Computed properties of Y5P4Sb (R-3m)

The starting structure is a calculated one, made by putting other elements into a structure from the Materials Project or the Crystallography Open Database and relaxing it with the learned potential PET-OMat.

r2SCAN: meta-GGA DFT (VASP), gave the structure
PBEsol: plane-wave DFT (VASP), relaxed for itself
PET-OMAD-S: machine-learned potential, relaxed for itself

Computing times, on virtual CPUs of a shared Intel Xeon server
Method | k-points | One run
r2SCAN (VASP) | 8×8×8 | 3.2 min on 6 CPUs
PBEsol (VASP) | 8×8×8 | 3.7 min on 2 CPUs
v2-sregTM (VASP) | 8×8×8 | 5.3 min on 2 CPUs
SCAN (VASP) | 8×8×8 | 66 min on 2 CPUs
HSE06 (VASP) | 8×8×8 | 2.2 h on 16 CPUs
PET-OMAD-S | n/a | under 1 s on 1 CPU
One run is the wall time to compute the 10-atom cell from scratch, at fixed geometry with those k-points, plus any analysis of its bands, orbitals and charges, which differs between methods. HSE06 (VASP) takes its exact exchange from every second k-point along each axis.

The formation energy's elemental references include orthorhombic P. The density of states is a broadened average over interpolated bands, and can be 20% or more from the value at the Fermi level itself.

The crystal is trigonal (R-3m). Its primitive cell in POSCAR format:
Y5P4Sb
1.0
-2.0299 0 3.5159
-2.0299 0 -3.5159
2.0299 -16.9084 1.172
P Y Sb
4 5 1
Direct
0.9035 0.8069 0.7104
0.0965 0.1931 0.2896
0.6988 0.3976 0.0964
0.3012 0.6024 0.9036
0 0 0
0.794 0.588 0.3819
0.206 0.412 0.6181
0.603 0.2059 0.8089
0.397 0.7941 0.1911
0.5 0 0.5

At 0 K, PET-OMAD-S finds no imaginary vibration in a supercell of 40 atoms.

Property | Method and value
Formation energy (eV/atom) | r2SCAN gives −1.774, PBEsol gives −1.573, PET-OMAD-S gives −1.581
Volume per atom (Å³) | r2SCAN gives 24.14, PBEsol gives 23.17, PET-OMAD-S gives 23.18
Bulk modulus (GPa) | PET-OMAD-S gives 81
Density of states at E_F (states/eV per atom) | r2SCAN gives 0.14, PBEsol gives 0.18

It has no band gap in r2SCAN, and the states at the Fermi level are mainly Y d and Sb p. It has none in HSE06 either.